Relaxed structures: Co2PtTe6

Films of Co2PtTe6 were cut with (10-10) or (11-20) faces. Each has the bulk's composition, and bare surfaces. Indices refer to the conventional cell of the ordered crystal (P-31m). On the hexagonal axes of the simpler crystal in which Co and Pt aren't told apart, (10-10) is of the type {11-20} and (11-20) is of the type {10-10}. The in-plane lattice was held at the bulk's, and all atoms relaxed.

The (10-10) surface of Co2PtTe6 (P-31m), 11.6 Å film, relaxed in r2SCAN:
18
Lattice="6.7068 0 0 0 5.5849 0 0 0 22.8396" pbc="T T F"
Te 2.141 1.05 6.351
Te 4.566 4.535 6.351
Co 0 0 6.847
Pt 3.353 0 8.538
Te 5.676 1.383 8.545
Te 1.031 4.202 8.545
Co 0 0 10.43
Te 2.207 1.311 10.538
Te 4.5 4.274 10.538
Te 5.56 1.311 12.302
Te 1.147 4.274 12.302
Co 3.353 0 12.41
Pt 0 0 14.302
Te 2.322 1.383 14.295
Te 4.385 4.202 14.295
Co 3.353 0 15.993
Te 5.494 1.05 16.489
Te 1.213 4.535 16.489

The (10-10) surface of Co2PtTe6 (P-31m), 11.6 Å film, relaxed in PBEsol:
18
Lattice="6.683 0 0 0 5.2457 0 0 0 22.8396" pbc="T T F"
Te 2.098 1.118 6.443
Te 4.585 4.128 6.443
Co 0 0 6.862
Pt 3.341 0 8.539
Te 5.663 1.359 8.57
Te 1.02 3.886 8.57
Co 0 0 10.443
Te 2.183 1.29 10.544
Te 4.5 3.956 10.544
Te 5.524 1.29 12.296
Te 1.159 3.956 12.296
Co 3.341 0 12.397
Pt 0 0 14.301
Te 2.322 1.359 14.27
Te 4.361 3.886 14.27
Co 3.341 0 15.978
Te 5.44 1.118 16.397
Te 1.243 4.128 16.397
